Relaxed structures: In3AlP4

Biaxial strain was applied to In3AlP4 in the (100) plane. Positive strain is tensile. The atoms and the rest of the lattice relaxed, so that the only stress is the imposed one.

In3AlP4 (I-42m), -0.8% biaxial strain in the (100) plane, relaxed in r2SCAN:
{"group": "I222", "cell": {"a": 5.749, "b": 5.844, "c": 11.48}, "sites": [["Al", "2c", 0, 0, 0.5], ["In", "2a", 0, 0, 0], ["In", "4j", 0, 0.5, 0.25], ["P", "8k", 0.2363, 0.2366, 0.3806]]}

In3AlP4 (I-42m), -0.8% biaxial strain in the (100) plane, relaxed in PBEsol:
{"group": "I222", "cell": {"a": 5.726, "b": 5.822, "c": 11.435}, "sites": [["Al", "2c", 0, 0, 0.5], ["In", "2a", 0, 0, 0], ["In", "4j", 0, 0.5, 0.25], ["P", "8k", 0.2369, 0.2372, 0.3804]]}

In3AlP4 (I-42m), -1.6% biaxial strain in the (100) plane, relaxed in r2SCAN:
{"group": "I222", "cell": {"a": 5.703, "b": 5.893, "c": 11.387}, "sites": [["Al", "2c", 0, 0, 0.5], ["In", "2a", 0, 0, 0], ["In", "4j", 0, 0.5, 0.25], ["P", "8k", 0.2362, 0.2367, 0.3807]]}

In3AlP4 (I-42m), -1.6% biaxial strain in the (100) plane, relaxed in PBEsol:
{"group": "I222", "cell": {"a": 5.68, "b": 5.872, "c": 11.343}, "sites": [["Al", "2c", 0, 0, 0.5], ["In", "2a", 0, 0, 0], ["In", "4j", 0, 0.5, 0.25], ["P", "8k", 0.2367, 0.2374, 0.3805]]}

In3AlP4 (I-42m), -2.4% biaxial strain in the (100) plane, relaxed in r2SCAN:
{"group": "I222", "cell": {"a": 5.657, "b": 5.94, "c": 11.295}, "sites": [["Al", "2c", 0, 0, 0.5], ["In", "2a", 0, 0, 0], ["In", "4j", 0, 0.5, 0.25], ["P", "8k", 0.236, 0.2369, 0.3807]]}

In3AlP4 (I-42m), -2.4% biaxial strain in the (100) plane, relaxed in PBEsol:
{"group": "I222", "cell": {"a": 5.633, "b": 5.92, "c": 11.251}, "sites": [["Al", "2c", 0, 0, 0.5], ["In", "2a", 0, 0, 0], ["In", "4j", 0, 0.5, 0.2499], ["P", "8k", 0.2365, 0.2375, 0.3806]]}

In3AlP4 (I-42m), -2.4% biaxial strain in the (100) plane, other dimensions held, relaxed in r2SCAN:
{"group": "I222", "cell": {"a": 5.657, "b": 5.796, "c": 11.295}, "sites": [["Al", "2c", 0, 0, 0.5], ["In", "2a", 0, 0, 0], ["In", "4j", 0, 0.5, 0.25], ["P", "8k", 0.2362, 0.2366, 0.3807]]}

In3AlP4 (I-42m), -2.4% biaxial strain in the (100) plane, other dimensions held, relaxed in PBEsol:
{"group": "I222", "cell": {"a": 5.633, "b": 5.772, "c": 11.251}, "sites": [["Al", "2c", 0, 0, 0.5], ["In", "2a", 0, 0, 0], ["In", "4j", 0, 0.5, 0.2499], ["P", "8k", 0.2367, 0.2372, 0.3805]]}
